Relaxed structures: Sc4AsTe4

In Sc4AsTe4, every As atom was replaced by P or Sb. Each began in the structure of Sc4AsTe4, and the atoms and the lattice relaxed within its symmetry.

Sc4PTe4 (I4/m), relaxed in PBEsol (VASP):
{"group": "I4/m", "cell": {"a": 8.842, "c": 5.835}, "sites": [["P", "2a", 0, 0, 0], ["Sc", "8h", 0.0908, 0.2732, 0], ["Te", "8h", 0.0904, 0.2926, 0.5]]}

Sc4SbTe4 (I4/m), relaxed in r2SCAN (VASP):
{"group": "I4/m", "cell": {"a": 9.238, "c": 5.926}, "sites": [["Sb", "2a", 0, 0, 0], ["Sc", "8h", 0.0957, 0.2907, 0], ["Te", "8h", 0.0974, 0.2986, 0.5]]}

Sc4SbTe4 (I4/m), relaxed in PBEsol (VASP):
{"group": "I4/m", "cell": {"a": 9.053, "c": 5.83}, "sites": [["Sb", "2a", 0, 0, 0], ["Sc", "8h", 0.093, 0.2959, 0], ["Te", "8h", 0.0961, 0.2902, 0.5]]}

Sc4SbTe4 (I4/m), held on the lattice of Sc4AsTe4, relaxed in r2SCAN (VASP):
{"group": "I4/m", "cell": {"a": 9.066, "c": 5.923}, "sites": [["Sb", "2a", 0, 0, 0], ["Sc", "8h", 0.0939, 0.294, 0], ["Te", "8h", 0.0962, 0.2927, 0.5]]}

Sc4SbTe4 (I4/m), held on the lattice of Sc4AsTe4, relaxed in PBEsol (VASP):
{"group": "I4/m", "cell": {"a": 8.897, "c": 5.837}, "sites": [["Sb", "2a", 0, 0, 0], ["Sc", "8h", 0.0909, 0.2989, 0], ["Te", "8h", 0.0955, 0.2847, 0.5]]}
